Y4Sn3Si5 (C2)

This crystal was modelled from YSi2 (I41/amd) by replacing 37.5% of the Si by Sn in an ordered pattern.

Method
We optimised the atoms and lattice with plane-wave PBEsol in our DFT code, keeping the symmetry. For comparison we relaxed it with the hybrid HSE06 (our DFT code), the machine-learned potential PET-OMAD-S and the hybrid HISS (our DFT code).

Computing times, on virtual CPUs of a shared AMD EPYC server
Method | k-points | One run
PBEsol (our DFT code) | 7×6×7 | 2.4 min on 1 CPU
r2SCAN (VASP) | 7×6×7 | not given
HSE06 (our DFT code) | 7×6×7 | 96 s on 12 CPUs
HISS (our DFT code) | 7×6×7 | 93 s on 12 CPUs
PET-OMAD-S | n/a | under 1 s on 1 CPU
One run is the wall time to compute the 12-atom cell from scratch, at fixed geometry with those k-points, plus any analysis of its bands, orbitals and charges, which differs between methods.

HSE06 tends to make a metal's bands too wide and its moments too large, so a GGA is often nearer to measurement. HISS tends to make a metal's bands too wide and its moments too large, so a GGA is often nearer to measurement. HISS is a doubly range-separated hybrid on PBE, with exact exchange only at middle range. The density of states is a broadened average over interpolated bands, and can be 20% or more from the value at the Fermi level itself.

Structure
The crystal is monoclinic (C2). Its primitive cell in extended XYZ format, in Å:
12
Lattice="3.9845 3.9228 0 3.973 -3.9114 0 -1.9923 -1.9614 -8.5963" pbc="T T T"
Si 0 0 -0.91
Si 3.979 0.006 -1.312
Si 1.982 -4.012 -5.668
Si 1.991 0.1 -5.668
Si 1.992 1.961 -7.152
Sn 6.091 0.009 -2.863
Sn 1.866 0.003 -2.863
Sn 1.987 -1.956 -7.249
Y 3.96 -1.936 -4.7
Y 0.013 -1.976 -4.7
Y 3.979 0.006 -8.522
Y 0 0 -8.566

Properties
Formation energy (eV/atom): PBEsol gives −0.478, HSE06 gives −0.430, PET-OMAD-S gives −0.483
Volume per atom (Å³): PBEsol gives 22.33, HSE06 gives 22.89, PET-OMAD-S gives 22.36, HISS gives 22.75
Bulk modulus (GPa): PBEsol gives 73, PET-OMAD-S gives 69
Density of states within 0.4 eV of E_F (states/eV per atom): PBEsol gives 0.41, HSE06 gives 0.34, HISS gives 0.32
Shear modulus (GPa): PBEsol gives 20, PET-OMAD-S gives 16
Debye temperature from elasticity (K): PBEsol gives 233, PET-OMAD-S gives 211

It has no band gap in PBEsol. It has none in HSE06 or HISS either.

Stability
At 0 K, PBEsol finds no imaginary vibration at the zone centre, though PET-OMAD-S finds it unstable, with imaginary vibration in a supercell of 48 atoms (down to 31i cm⁻¹).